CaS3 (Aea2)

CaS3 was built from BaS3 (Aea2) by replacing Ba by Ca.

Method
Structure relaxed by HSE06 in the program VASP. Also run on that structure: GLLB-SC (GPAW). Relaxed separately: r2SCAN (VASP) and the machine-learned potential PET-OMat-S+D3(BJ).

Computing times, on virtual CPUs of a shared Intel Xeon server
Method | k-points | One run
HSE06 (VASP) | 3×3×3 | not given
r2SCAN (VASP) | 4×5×5 | not given
GLLB-SC (GPAW) | 4×5×5 | 2.5 min on 2 CPUs
DD-RSH-CAM (VASP) | 2×3×3 | not given
PET-OMat-S+D3(BJ) | n/a | under 1 s on 1 CPU
One run is the wall time to compute the 8-atom cell from scratch, at fixed geometry with those k-points, plus any analysis of its bands, orbitals and charges, which differs between methods. One run of DD-RSH-CAM (VASP) leaves out the run for its permittivity. Semilocal runs correct the energies, forces and stresses of HSE06 (VASP) for a coarse k-mesh, and a single run's time leaves them out.

The formation energy's elemental references include the S8 molecule. The HSE06 k-mesh is coarse, which can put its gap about 0.05 eV off.

Properties
Property | HSE06 | r2SCAN | PET-OMat-S+D3(BJ) | GLLB-SC
Band gap (eV) | 2.04 | 1.21 | n/a | 2.08
Formation energy (eV/atom) | −1.043 | −1.148 | −1.157 | n/a
Volume per atom (Å³) | 22.61 | 22.42 | 21.36 | n/a
Harmonic-mean electron mass (m_e) | n/a | 0.754 | n/a | 0.770
Harmonic-mean hole mass (m_e) | n/a | 0.69 | n/a | 0.80
Highest TO phonon at Γ (cm⁻¹) | 524 | 495 | 473 | n/a

In HSE06 the gap is direct. Local-orbital PBEsol+D3(BJ) in the program SIESTA disagrees on the band gap, giving 0.53 eV. WC in the program GPAW disagrees on the band gap, giving 0.67 eV.

Stability
At 0 K, HSE06 finds it unstable, with imaginary vibration at the zone centre (down to 52i cm⁻¹).

Structure
The crystal is orthorhombic (Aea2). Its primitive cell in fractional coordinates:
a, b, c = 6.786, 5.182, 5.182 Å; α, β, γ = 96.81°, 90°, 90°
S 0 0.4626 0.4626
S 0.5 0.9626 0.9626
S 0.1462 0.811 0.4787
S 0.8538 0.4787 0.811
S 0.3538 0.311 0.9787
S 0.6462 0.9787 0.311
Ca 0 0.0065 0.0065
Ca 0.5 0.5065 0.5065